Cubic Sc2AgSn from first principles

Sc2AgSn was derived from Li2AgSn (F-43m) by replacing Li by Sc.

How was it computed?
VASP relaxed the cell in PBE, with PBE PAW potentials (Sc_sv, Ag, Sn_d), a 520 eV cutoff, Gaussian smearing of 0.1 eV. A copy was also relaxed with the machine-learned potential MACE-MPA-0.

Computing times, on virtual CPUs of a shared server
Method | k-points | One run
PBE (VASP) | 10×10×10 | not given
r2SCAN (GPAW) | 10×10×10 | 7.9 min on 2 CPUs
MACE-MPA-0 | n/a | under 1 s on 1 CPU
One run is the wall time to compute the 4-atom cell from scratch, at fixed geometry with those k-points, plus any analysis of its bands, orbitals and charges, which differs between methods.

A machine-learned potential finds that this structure, once disturbed, distorts and gains at least 333 meV per atom. The plasma energy is the unscreened one, from the bands' slopes on the Fermi surface, which was sampled on a fine grid of its own, and not on the k-mesh. It is not the plasmon's energy, which is shifted by transitions between bands. Among metals that have been measured, Drude fits to optical data mostly come within 10% of such values for simple and noble metals. They are up to about 40% lower for transition metals and their compounds, and lower still for strongly correlated ones. The product ρλ of resistivity and mean free path follows from the Fermi surface alone, which was sampled on a fine grid of its own, and not on the k-mesh. It assumes one mean free path λ for all electrons, and gives neither ρ nor λ by itself. The smaller it is, the less resistivity a thin film's or wire's surfaces add. As a guide to real films it is rough: among metals that have been measured, fits to resistivity against thickness match it for some, and are larger for most, at times tenfold.

Where are the atoms?
data_Sc2AgSn
_symmetry_space_group_name_H-M 'F-43m'
_symmetry_Int_Tables_number 216
_cell_length_a 7.051
_cell_length_b 7.051
_cell_length_c 7.051
_cell_angle_alpha 90
_cell_angle_beta 90
_cell_angle_gamma 90
loop_
_atom_site_label
_atom_site_fract_x
_atom_site_fract_y
_atom_site_fract_z
Sc1 0.25 0.25 0.25
Sc2 0 0 0.5
Ag1 0.25 0.25 0.75
Sn1 0 0 0

What is known of its stability?
At 0 K, PBE finds it unstable against strain.

What does the calculation predict?
Property | PBE | MACE-MPA-0
Formation energy (eV/atom) | −0.081 | −0.122
Volume per atom (Å³) | 21.91 | 22.01
Drude plasma energy (mean over directions), in eV | 2.61 | n/a
Resistivity times mean free path, ρλ (mean over directions), in 10⁻¹⁶ Ω m² | 15.3 | n/a

It has no band gap in PBE, and the states at the Fermi level are mainly Sc d. LDA in the program Quantum ESPRESSO disagrees on the volume per atom, giving 19.80 Å³.